Crystal record: Ni6GeAs (P4/mmm)

Ni6GeAs was built from Ni6SnAs (P4/mmm) by replacing Sn by Ge.

Structure relaxed by r2SCAN in our DFT code. Relaxed separately: PBEsol (our DFT code).

Computing times, on virtual CPUs of a shared Intel Xeon server
Method | k-points | One run
r2SCAN (our DFT code) | 11×11×5 | 80 s on 1 CPU
PBEsol (our DFT code) | 11×11×5 | 63 s on 1 CPU
SCAN (VASP) | 11×11×5 | not given
HSE06 (our DFT code) | 9×9×4 | 69 s on 6 CPUs
HSE12s (our DFT code) | 9×9×4 | 75 s on 6 CPUs
One run is the wall time to compute the 8-atom cell from scratch, at fixed geometry with those k-points, plus any analysis of its bands, orbitals and charges, which differs between methods.

The properties listed below are for a state with no moment on Ni. The resistivity is only the part that phonons cause in a perfect, ordered crystal, by the Boltzmann equation with harmonic phonons and no thermal expansion. In tests, half of 74 compounds measured 1.1 to 2 times r2SCAN's value, or 1.2 to 2.1 times PBEsol's, in part from their defects. A quarter measured more, carbides often several times as much, and a few about a third less than was computed. The mean over directions is the inverse of the mean conductivity, and is near a polycrystal's value.

data_Ni6GeAs
_symmetry_space_group_name_H-M 'P4/mmm'
_symmetry_Int_Tables_number 123
_cell_length_a 3.539
_cell_length_b 3.539
_cell_length_c 7.089
_cell_angle_alpha 90
_cell_angle_beta 90
_cell_angle_gamma 90
loop_
_atom_site_label
_atom_site_fract_x
_atom_site_fract_y
_atom_site_fract_z
Ni1 0 0 0
Ni2 0 0 0.5
Ni3 0 0.5 0.2496
As1 0.5 0.5 0.5
Ge1 0.5 0.5 0

Property | Method and value
Formation energy (eV/atom) | r2SCAN gives −0.185, PBEsol gives −0.275
Volume per atom (Å³) | r2SCAN gives 11.10, PBEsol gives 11.00
Resistivity from phonons at 300 K (mean over directions), in μΩ cm | r2SCAN gives 32.0, PBEsol gives 28.0
Bulk modulus (GPa) | PBEsol gives 215

It has no band gap in r2SCAN, and the states at the Fermi level are mainly Ni d. It has none in HSE06 or HSE12s either. N12 in the program VASP disagrees on the formation energy, giving −0.397 eV/atom.

At 0 K, r2SCAN finds no imaginary vibration in a supercell of 256 atoms.